Relaxed structures: Rb2VAs2

In Rb2VAs2, one V atom in 6 was replaced by Cr or Nb. All runs used one cell of 30 atoms, in which the atoms and the lattice relaxed.

Rb2VAs2 (started in Ibam), spin-polarized, relaxed in r2SCAN+rVV10:
{"group": "C2/c", "cell": {"a": 9.7, "b": 13.794, "c": 6.253, "beta": 130.13}, "sites": [["As", "8f", 0.1747, 0.0947, 0.6747], ["Rb", "8f", 0.1515, 0.3478, 0.6516], ["V", "4e", 0, 0, 0.75]]}

Cr substituting for V in Rb2VAs2 (Ibam), 1 in 6, spin-polarized, relaxed in r2SCAN:
{"group": "C2", "cell": {"a": 9.787, "b": 13.886, "c": 14.652, "beta": 99.29}, "sites": [["As", "4c", 0.0281, 0.8229, 0.1416], ["As", "4c", 0.0321, 0.5106, 0.6409], ["As", "4c", 0.1345, 0.3231, 0.1915], ["As", "4c", 0.1353, 0.0101, 0.6931], ["As", "4c", 0.1977, 0.3224, 0.4737], ["As", "4c", 0.1986, 0.011, 0.9719], ["Cr", "2a", 0, 0.9171, 0], ["Rb", "4c", 0.0173, 0.5673, 0.1356], ["Rb", "4c", 0.0192, 0.7653, 0.633], ["Rb", "4c", 0.1465, 0.2652, 0.6975], ["Rb", "4c", 0.1476, 0.0684, 0.1994], ["Rb", "4c", 0.1857, 0.2664, 0.9668], ["Rb", "4c", 0.1861, 0.0673, 0.4685], ["V", "2b", 0, 0.4167, 0.5], ["V", "4c", 0.1663, 0.4165, 0.3327], ["V", "4c", 0.1668, 0.9167, 0.834]]}

Cr substituting for V in Rb2VAs2 (Ibam), 1 in 6, spin-polarized, relaxed in PBEsol (doubtful: it relaxed to a cell whose proportions differ from the given one's by over 8%):
{"group": "C2", "cell": {"a": 9.659, "b": 13.731, "c": 14.467, "beta": 99.38}, "sites": [["As", "4c", 0.0302, 0.8226, 0.1393], ["As", "4c", 0.0324, 0.5115, 0.6415], ["As", "4c", 0.1342, 0.3222, 0.1909], ["As", "4c", 0.1343, 0.0111, 0.6934], ["As", "4c", 0.1966, 0.0103, 0.9744], ["As", "4c", 0.1988, 0.3223, 0.4739], ["Cr", "2a", 0, 0.9167, 0], ["Rb", "4c", 0.0203, 0.7657, 0.6346], ["Rb", "4c", 0.0205, 0.5672, 0.136], ["Rb", "4c", 0.1445, 0.2655, 0.6967], ["Rb", "4c", 0.147, 0.0683, 0.1997], ["Rb", "4c", 0.1859, 0.2653, 0.9677], ["Rb", "4c", 0.1879, 0.0679, 0.4696], ["V", "2b", 0, 0.4171, 0.5], ["V", "4c", 0.1664, 0.9165, 0.8346], ["V", "4c", 0.1667, 0.4167, 0.3323]]}

Cr substituting for V in Rb2VAs2 (Ibam), 1 in 6, spin-polarized, relaxed in r2SCAN+rVV10:
{"group": "C2", "cell": {"a": 9.701, "b": 13.759, "c": 14.555, "beta": 99.64}, "sites": [["As", "4c", 0.0296, 0.8221, 0.142], ["As", "4c", 0.0333, 0.5114, 0.6416], ["As", "4c", 0.1334, 0.3222, 0.1909], ["As", "4c", 0.1339, 0.011, 0.6925], ["As", "4c", 0.199, 0.3216, 0.4743], ["As", "4c", 0.1996, 0.0117, 0.9726], ["Cr", "2a", 0, 0.9171, 0], ["Rb", "4c", 0.0158, 0.5677, 0.1347], ["Rb", "4c", 0.0175, 0.7649, 0.6323], ["Rb", "4c", 0.1484, 0.2649, 0.6986], ["Rb", "4c", 0.1493, 0.0688, 0.2001], ["Rb", "4c", 0.1842, 0.2659, 0.9661], ["Rb", "4c", 0.1844, 0.0677, 0.4677], ["V", "2b", 0, 0.4167, 0.5], ["V", "4c", 0.1664, 0.4165, 0.3327], ["V", "4c", 0.1667, 0.9167, 0.834]]}

Nb substituting for V in Rb2VAs2 (Ibam), 1 in 6, spin-polarized, relaxed in r2SCAN:
{"group": "C2", "cell": {"a": 9.836, "b": 13.938, "c": 14.735, "beta": 99.38}, "sites": [["As", "4c", 0.0322, 0.5103, 0.6401], ["As", "4c", 0.0335, 0.8213, 0.1449], ["As", "4c", 0.1328, 0.3226, 0.1945], ["As", "4c", 0.1367, 0.0103, 0.6902], ["As", "4c", 0.1978, 0.3228, 0.4747], ["As", "4c", 0.2042, 0.0127, 0.974], ["Nb", "2a", 0, 0.917, 0], ["Rb", "4c", 0.0182, 0.5684, 0.1357], ["Rb", "4c", 0.0201, 0.7651, 0.6335], ["Rb", "4c", 0.1474, 0.0688, 0.2017], ["Rb", "4c", 0.1483, 0.2646, 0.698], ["Rb", "4c", 0.1832, 0.2648, 0.9686], ["Rb", "4c", 0.1863, 0.0683, 0.4679], ["V", "2b", 0, 0.4164, 0.5], ["V", "4c", 0.1652, 0.4165, 0.3347], ["V", "4c", 0.1699, 0.9168, 0.8301]]}

Nb substituting for V in Rb2VAs2 (Ibam), 1 in 6, spin-polarized, relaxed in PBEsol (doubtful: it relaxed to a cell whose proportions differ from the given one's by over 8%):
{"group": "C2", "cell": {"a": 9.709, "b": 13.79, "c": 14.561, "beta": 99.57}, "sites": [["As", "4c", 0.0326, 0.8208, 0.1465], ["As", "4c", 0.0328, 0.5106, 0.6404], ["As", "4c", 0.1325, 0.3223, 0.1939], ["As", "4c", 0.1362, 0.0106, 0.69], ["As", "4c", 0.1981, 0.322, 0.4748], ["As", "4c", 0.2058, 0.0137, 0.9727], ["Nb", "2a", 0, 0.9172, 0], ["Rb", "4c", 0.0186, 0.5688, 0.1366], ["Rb", "4c", 0.0219, 0.7646, 0.6337], ["Rb", "4c", 0.1454, 0.0691, 0.2001], ["Rb", "4c", 0.1469, 0.2643, 0.6973], ["Rb", "4c", 0.1855, 0.2651, 0.969], ["Rb", "4c", 0.1877, 0.068, 0.4686], ["V", "2b", 0, 0.4162, 0.5], ["V", "4c", 0.1652, 0.4164, 0.3346], ["V", "4c", 0.1698, 0.9169, 0.8303]]}

Nb substituting for V in Rb2VAs2 (Ibam), 1 in 6, spin-polarized, relaxed in r2SCAN+rVV10:
{"group": "C2", "cell": {"a": 9.75, "b": 13.807, "c": 14.637, "beta": 99.73}, "sites": [["As", "4c", 0.0333, 0.511, 0.6407], ["As", "4c", 0.0348, 0.8204, 0.1457], ["As", "4c", 0.1317, 0.3219, 0.1938], ["As", "4c", 0.1353, 0.011, 0.6894], ["As", "4c", 0.1991, 0.3219, 0.4754], ["As", "4c", 0.2056, 0.0137, 0.9743], ["Nb", "2a", 0, 0.9171, 0], ["Rb", "4c", 0.0167, 0.5689, 0.1351], ["Rb", "4c", 0.0184, 0.7646, 0.6325], ["Rb", "4c", 0.149, 0.0692, 0.2023], ["Rb", "4c", 0.1495, 0.264, 0.6987], ["Rb", "4c", 0.1816, 0.2647, 0.9678], ["Rb", "4c", 0.1846, 0.0686, 0.467], ["V", "2b", 0, 0.4164, 0.5], ["V", "4c", 0.1654, 0.4165, 0.3348], ["V", "4c", 0.1698, 0.9168, 0.8301]]}
